Hf2Sn2SSe7 (P3m1)

Hf2Sn2SSe7 was derived from Hf2Ti2SSe7 (P3m1; itself made from HfSe2 by substitution) by replacing Ti by Sn.

Method
The geometry is from rev-vdW-DF2 (Quantum ESPRESSO, 80 Ry cutoff) under symmetry constraints. Single-point runs followed with the hybrid HSE06 (VASP) and r2SCAN+rVV10 (VASP).

Computing times, on virtual CPUs of a shared Intel Xeon server
Method | k-points | One run
rev-vdW-DF2 (Quantum ESPRESSO) | 10×10×1 | 5.3 min on 8 CPUs
r2SCAN+rVV10 (VASP) | 10×10×1 | not given
HSE06 (VASP) | 10×10×1 | not given
One run is the wall time to compute the 12-atom cell from scratch, at fixed geometry with those k-points, plus any analysis of its bands, orbitals and charges, which differs between methods. HSE06 (VASP) takes its exact exchange from every second k-point along each axis.

The formation energy's elemental references include the S8 molecule.

Properties
Property | Method and value
Band gap (eV) | rev-vdW-DF2 gives 0.43, HSE06 gives 1.13, r2SCAN+rVV10 gives 0.75
Formation energy (eV/atom) | rev-vdW-DF2 gives −0.900
Volume per atom (Å³) | rev-vdW-DF2 gives 25.34
Harmonic-mean electron mass (m_e) | rev-vdW-DF2 gives 0.421, r2SCAN+rVV10 gives 0.435
Harmonic-mean hole mass (m_e) | rev-vdW-DF2 gives 0.29, r2SCAN+rVV10 gives 0.32

In rev-vdW-DF2 the gap is indirect; the valence edge is mainly Se p; the conduction edge is mainly Se p and Sn s.

Structure
The crystal is trigonal (P3m1). Its primitive cell in fractional coordinates:
a, b, c = 3.781, 3.781, 24.564 Å; α, β, γ = 90°, 90°, 120°
S 0.3333 0.6667 0.8109
Sn 0 0 0.2487
Sn 0 0 0.5023
Se 0.6667 0.3333 0.1829
Se 0.3333 0.6667 0.0593
Se 0.6667 0.3333 0.4364
Se 0.3333 0.6667 0.3147
Se 0.6667 0.3333 0.6917
Se 0.3333 0.6667 0.5682
Se 0.6667 0.3333 0.9329
Hf 0 0 0.9961
Hf 0 0 0.7559

Sn has 6 Se at 2.72 Å.